YScAl2N4 (I-4m2)

YScAl2N4 was derived from YSc3N4 (I4/mmm) by replacing 66.7% of the Sc by Al in an ordered pattern.

VASP relaxed the cell in LDA, with PBE PAW potentials (N, Al, Sc_sv, Y_sv), a 520 eV cutoff, Gaussian smearing of 0.02 eV. That geometry also served for r2SCAN (VASP). A copy was also relaxed with the machine-learned potential MACE-MPA-0+D3(BJ).

Computing times, on virtual CPUs of a shared server
Method | k-points | One run
LDA (VASP) | 7×7×7 | 1.7 min on 1 CPU
r2SCAN (VASP) | 7×7×7 | 5.5 min on 1 CPU
MACE-MPA-0+D3(BJ) | n/a | under 1 s on 1 CPU
One run is the wall time to compute the 8-atom cell from scratch, at fixed geometry with those k-points, plus any analysis of its bands, orbitals and charges, which differs between methods.

A machine-learned potential finds that this structure, once disturbed, distorts and gains at least 69 meV per atom.

data_YScAl2N4
_symmetry_space_group_name_H-M 'I-4m2'
_symmetry_Int_Tables_number 119
_cell_length_a 4.503
_cell_length_b 4.503
_cell_length_c 8.387
_cell_angle_alpha 90
_cell_angle_beta 90
_cell_angle_gamma 90
loop_
_atom_site_label
_atom_site_fract_x
_atom_site_fract_y
_atom_site_fract_z
N1 0.5 0 0.0127
N2 0 0 0.2709
Al1 0.5 0 0.25
Al2 0 0 0.5
Sc1 0 0.5 0.25
Y1 0 0 0

Y has 6 N at 2.25 to 2.27 Å; Sc has 6 N at 2.20 to 2.26 Å; Al has 6 N at 1.92 to 2.26 Å.

At 0 K, LDA finds it unstable, with imaginary vibration at the zone centre (down to 234i cm⁻¹).

Property | LDA | MACE-MPA-0+D3(BJ) | r2SCAN
Band gap (eV) | 0.86 | n/a | 1.43
Formation energy (eV/atom) | −1.669 | −1.463 | n/a
Volume per atom (Å³) | 10.63 | 10.80 | n/a
Harmonic-mean hole mass (m_e) | 0.44 | n/a | n/a

In LDA the gap is direct; the valence edge is mainly N p; the conduction edge is mainly Sc d and Y d.